Crystal record: VCrB (Ima2)

This crystal was derived from Cr2B (I4/mcm) by replacing 50% of the Cr by V in an ordered pattern.

Our DFT code relaxed the cell in r2SCAN, with our DFT code's soft PAW datasets, plane waves to 500 eV, Gaussian smearing of 0.1 eV. A copy was also relaxed with the hybrid HSE06 (our DFT code) and PBEsol (our DFT code).

Computing times, on virtual CPUs of a shared AMD EPYC server
Method | k-points | One run
r2SCAN (our DFT code) | 12×12×12 | 2.3 min on 1 CPU
r2SCAN (VASP) | 12×12×12 | not given
PBEsol (our DFT code) | 12×12×12 | 66 s on 1 CPU
LAK (VASP) | 12×12×12 | not given
rMS-RPBEl (VASP) | 12×12×12 | not given
HSE06 (our DFT code) | 10×10×10 | 77 s on 6 CPUs
RPA@r2SCAN (VASP) | n/a | not given
One run is the wall time to compute the 6-atom cell from scratch, at fixed geometry with those k-points, plus any analysis of its bands, orbitals and charges, which differs between methods. The RPA's time for a cell covers about twenty starts of its program, on the primitive cell and several k-meshes, which count as one run.

A machine-learned potential finds that this structure, once disturbed, distorts and gains at least 11 meV per atom. The properties listed below are for a state with no moment on Cr. HSE06 tends to make a metal's bands too wide and its moments too large, so a GGA is often nearer to measurement. The density of states is a broadened average over interpolated bands, and can be 20% or more from the value at the Fermi level itself.

data_VCrB
_symmetry_space_group_name_H-M 'Ima2'
_symmetry_Int_Tables_number 46
_cell_length_a 4.332
_cell_length_b 5.219
_cell_length_c 5.21
_cell_angle_alpha 90
_cell_angle_beta 90
_cell_angle_gamma 90
loop_
_atom_site_label
_atom_site_fract_x
_atom_site_fract_y
_atom_site_fract_z
B1 0 0 0.2532
V1 0.25 0.3334 0.4177
Cr1 0.25 0.6741 0.0792

Method | Formation energy (eV/atom) | Volume per atom (Å³) | Density of states within 0.4 eV of E_F (states/eV per atom)
r2SCAN | −0.427 | 9.82 | 0.61
HSE06 | −0.206 | 9.65 | 0.35
PBEsol | −0.523 | 9.67 | 0.66

It has no band gap in r2SCAN, and the states at the Fermi level are mainly Cr d and V d. It has none in HSE06 either.

At 0 K, r2SCAN finds it unstable, with imaginary vibration at the zone centre (down to 194i cm⁻¹). The RPA's numerical error is about 5 meV per atom in a crystal with a clear gap and 15 in one without, or at times three times that, so it doesn't resolve smaller differences. Its formation energies count from magnetic elements whose own energies can be 0.1 to 0.2 eV per atom off. In RPA@r2SCAN (VASP), at the r2SCAN geometry, this crystal's formation energy from the elements is −0.483 eV/atom.